Computed properties of Na2LiAgI4 (P4/mmm)

This crystal was built from LiCl (Fm-3m) by replacing 50% of the Li by Na in an ordered pattern, then replacing Cl by I, then making a 1 + 1 superlattice of Li and Ag (001) planes.

The geometry is from PBEsol (VASP, 520 eV cutoff) under symmetry constraints. Single-point runs followed with the hybrid HSE06@PBE (GPAW). Values from the machine-learned potential PET-OMat-S follow a separate relaxation.

Computing times, on virtual CPUs of a shared server
Method | k-points | One run
PBEsol (VASP) | 5×5×2 | not given
r2SCAN+D3(BJ) (VASP) | 5×5×2 | not given
HSE06@PBE (GPAW) | 3×3×1 | 36 s on 2 CPUs
PET-OMat-S | n/a | under 1 s on 1 CPU
One run is the wall time to compute the 8-atom cell from scratch, at fixed geometry with those k-points, plus any analysis of its bands, orbitals and charges, which differs between methods.

A machine-learned potential finds that this structure, once disturbed, distorts and gains at least 12 meV per atom. The HSE06@PBE k-mesh misses a band edge, which was reached by a step of 0.37 eV along the PBEsol bands. Spin-orbit coupling is left out of the properties listed below, though the crystal holds I. The formation energy's elemental references include the I2 molecule.

Tetragonal, P4/mmm (No. 123), with a = 4.358 Å, c = 12.355 Å
Na 2g (0, 0, 0.2491)
Ag 1c (1/2, 1/2, 0)
Li 1d (1/2, 1/2, 1/2)
I 1a (0, 0, 0), 1b (0, 0, 1/2), 2h (1/2, 1/2, 0.2478)

Na has 6 I at 3.08 to 3.10 Å; Li has 6 I at 3.08 to 3.12 Å; Ag has 6 I at 3.06 to 3.08 Å.

At 0 K, PBEsol finds no imaginary vibration at the zone centre, though PET-OMat-S finds it unstable, with imaginary vibration at the zone centre (down to 57i cm⁻¹).

Property | PBEsol | HSE06@PBE | PET-OMat-S
Band gap (eV) | 1.51 | 2.66 | n/a
Formation energy (eV/atom) | −1.099 | n/a | −1.063
Volume per atom (Å³) | 29.34 | n/a | 31.42
Bulk modulus (GPa) | 23 | n/a | 17
Harmonic-mean hole mass (m_e) | 0.48 | n/a | n/a

In PBEsol the gap is indirect; the valence edge is mainly I p and Ag d; the conduction edge is mainly Ag s and I s.